Relaxed structures: Cd2SnO4

One point defect at a time was put into Cd2SnO4: Sn vacancy; Sn interstitial; Al interstitial. The perfect cell has 28 atoms. Its lattice was held, and the atoms relaxed.

A neutral Sn vacancy in Cd2SnO4 (Pbam), 28-atom cell, spin-polarized, relaxed in r2SCAN:
{"group": "C2/m", "cell": {"a": 11.175, "b": 6.4, "c": 9.934, "beta": 90.0}, "sites": [["Cd", "8j", 0.035, 0.2547, 0.3237], ["Cd", "8j", 0.2166, 0.2546, 0.8296], ["O", "4i", 0.0621, 0.5, 0.8012], ["O", "4i", 0.0749, 0, 0.7848], ["O", "4i", 0.1838, 0, 0.3047], ["O", "4i", 0.192, 0.5, 0.307], ["O", "8j", 0.1278, 0.2805, 0.0375], ["O", "8j", 0.1314, 0.2518, 0.5364], ["Sn", "2b", 0, 0.5, 0], ["Sn", "4i", 0.2484, 0, 0.498]]}

A neutral Sn vacancy in Cd2SnO4 (Pbam), 28-atom cell, spin-polarized, relaxed in PBEsol:
{"group": "C2/m", "cell": {"a": 11.142, "b": 6.399, "c": 9.929, "beta": 90.0}, "sites": [["Cd", "8j", 0.0332, 0.2488, 0.3211], ["Cd", "8j", 0.2169, 0.248, 0.8325], ["O", "4i", 0.0621, 0.5, 0.8001], ["O", "4i", 0.0783, 0, 0.7774], ["O", "4i", 0.1867, 0, 0.3015], ["O", "4i", 0.1869, 0.5, 0.3047], ["O", "8j", 0.1275, 0.2744, 0.0336], ["O", "8j", 0.1302, 0.2518, 0.5322], ["Sn", "2b", 0, 0.5, 0], ["Sn", "4i", 0.2484, 0, 0.4987]]}

A neutral Sn interstitial in Cd2SnO4 (Pbam), 28-atom cell, relaxed in r2SCAN:
29
Lattice="0 0 6.3996 5.5876 0 3.1998 0 9.9338 0" pbc="T T T"
Sn 0.124 0.14 1.551
O 2.024 3.142 1.595
O 0.926 8.194 1.576
Sn 3.26 2.212 3.13
O 3.973 4.27 3.148
Cd 5.382 6.954 3.132
Cd 2.423 7.748 3.143
O 0.993 0.829 3.214
Cd 0.318 3.237 3.188
O 1.559 5.476 3.158
O 4.513 9.284 3.215
Cd 2.707 9.919 4.451
O 0.639 8.092 4.609
O 4.863 2.082 4.731
O 3.8 6.726 4.697
O 1.98 3.188 4.762
Sn 2.823 5.002 4.787
O 1.207 0.762 6.307
Cd 5.277 6.727 6.323
O 4.212 9.674 6.338
Cd 3.17 1.923 6.38
Cd 0.441 3.31 6.375
O 4.064 4.473 6.377
O 1.503 5.463 6.362
Cd 2.545 8.084 6.382
Sn 2.807 5.004 7.935
O 3.653 6.801 7.947
Sn 5.432 0.067 7.959
O 4.743 2.044 8.017

A neutral Sn interstitial in Cd2SnO4 (Pbam), 28-atom cell, relaxed in PBEsol:
29
Lattice="0 0 6.3986 5.5711 0 3.1993 0 9.9287 0" pbc="T T T"
Sn 0.113 0.129 1.544
O 2.016 3.131 1.582
O 0.909 8.162 1.574
Sn 3.24 2.205 3.138
O 1.552 5.479 3.144
Cd 5.361 6.929 3.142
Cd 2.441 7.765 3.097
O 1.003 0.808 3.215
Cd 0.322 3.245 3.183
O 3.974 4.282 3.157
O 4.445 9.241 3.211
Cd 2.676 9.921 4.485
O 0.741 8.107 4.648
O 4.86 2.082 4.737
O 3.739 6.794 4.724
O 1.959 3.193 4.768
Sn 2.809 5.022 4.784
O 1.206 0.727 6.288
Cd 5.286 6.739 6.325
O 4.175 9.624 6.317
Cd 3.157 1.94 6.371
Cd 0.432 3.322 6.374
O 4.073 4.49 6.359
O 1.491 5.469 6.371
Cd 2.525 8.05 6.401
Sn 2.814 4.998 7.929
O 3.696 6.799 7.944
Sn 5.383 0.057 7.955
O 4.72 2.045 8.001

A neutral Al interstitial in Cd2SnO4 (Pbam), 28-atom cell, relaxed in r2SCAN:
29
Lattice="0 0 6.3996 5.5876 0 3.1998 0 9.9338 0" pbc="T T T"
Cd 0.31 3.365 0.194
O 2.039 3.125 1.655
Sn 2.812 5.022 1.655
O 0.688 7.962 1.655
O 1.526 0.408 2.992
Cd 0.31 3.365 3.116
Cd 3.244 1.781 3.158
O 1.464 5.378 3.214
O 4.032 4.612 3.3
O 4.221 9.365 3.28
Cd 5.176 6.583 3.399
Cd 2.241 8.163 3.365
Sn 0.656 0.861 4.855
O 4.794 1.818 4.855
O 1.964 2.851 4.855
Sn 2.668 4.928 4.855
O 3.383 6.855 4.855
O 0.518 7.744 4.855
Sn 5.566 9.866 4.855
Cd 5.176 6.583 6.311
Cd 2.241 8.163 6.345
O 4.032 4.612 6.41
O 4.221 9.365 6.43
O 1.464 5.378 6.496
Cd 3.244 1.781 6.552
O 1.526 0.408 6.718
O 4.829 2.405 8.055
O 3.523 7.159 8.055
Al 4.618 8.715 8.055

A neutral Al interstitial in Cd2SnO4 (Pbam), 28-atom cell, relaxed in PBEsol:
29
Lattice="0 0 6.3986 5.5711 0 3.1993 0 9.9287 0" pbc="T T T"
Cd 0.308 3.357 0.192
O 2.027 3.103 1.655
Sn 2.804 5.006 1.655
O 0.678 7.945 1.655
O 1.54 0.376 2.992
Cd 0.308 3.357 3.117
Cd 3.234 1.77 3.159
O 1.447 5.364 3.212
O 4.037 4.623 3.302
O 4.215 9.397 3.265
Cd 5.163 6.583 3.398
Cd 2.235 8.16 3.365
Sn 0.664 0.869 4.854
O 4.779 1.827 4.854
O 1.967 2.853 4.854
Sn 2.659 4.927 4.854
O 3.367 6.87 4.854
O 0.517 7.754 4.854
Sn 5.555 9.864 4.854
Cd 5.163 6.583 6.31
Cd 2.235 8.16 6.343
O 4.037 4.623 6.406
O 4.215 9.397 6.443
Cd 3.234 1.77 6.55
O 1.447 5.364 6.496
O 1.54 0.376 6.716
O 4.797 2.413 8.053
O 3.497 7.155 8.053
Al 4.579 8.696 8.053
